Crystal record: K2Na2OCl2 (I4/mmm)

This crystal was modelled from Rb2Na2OBr2 (I4/mmm; itself made from Na4OBr2 by substitution) by replacing Rb by K, then replacing Br by Cl.

How was it computed?
Quantum ESPRESSO relaxed the cell in PBEsol, with GBRV 1.5 ultrasoft PBEsol pseudopotentials, cutoffs of 45 Ry for the orbitals and 360 Ry for the density, and Gaussian smearing of 0.02 eV. That geometry also served for the hybrid HSE06@PBE (GPAW) and r2SCAN (VASP). A copy was also relaxed with the machine-learned potential SevenNet-l3i5.

Computing times, on virtual CPUs of a shared server
Method | k-points | One run
PBEsol (Quantum ESPRESSO) | 5×5×5 | 2.5 min on 2 CPUs
r2SCAN (VASP) | 5×5×5 | not given
HSE06@PBE (GPAW) | 3×3×3 | not given
SevenNet-l3i5 | n/a | under 1 s on 1 CPU
One run is the wall time to compute the 7-atom cell from scratch, at fixed geometry with those k-points, plus any analysis of its bands, orbitals and charges, which differs between methods.

A machine-learned potential finds that this structure, once disturbed, distorts and gains at least 51 meV per atom.

Where are the atoms?
Tetragonal, I4/mmm (No. 139), with a = 5.134 Å, c = 13.729 Å
O 2a (0, 0, 0)
Na 4e (0, 0, 0.1598)
Cl 4e (0, 0, 0.3513)
K 4c (0, 1/2, 0)

What is known of its stability?
At 0 K, PBEsol in the program VASP finds it unstable, with imaginary vibration at the zone centre (down to 55i cm⁻¹).

What does the calculation predict?
Property | Method and value
Band gap (eV) | PBEsol gives 1.17, HSE06@PBE gives 2.71, r2SCAN gives 1.56
Formation energy (eV/atom) | PBEsol gives −1.511, SevenNet-l3i5 gives −1.523
Volume per atom (Å³) | PBEsol gives 25.85, SevenNet-l3i5 gives 28.00
Bulk modulus (GPa) | SevenNet-l3i5 gives 18
Harmonic-mean electron mass (m_e) | PBEsol gives 0.435, r2SCAN gives 0.474
Highest TO phonon at Γ (cm⁻¹) | SevenNet-l3i5 gives 385

In PBEsol the gap is direct; the valence edge is mainly O p.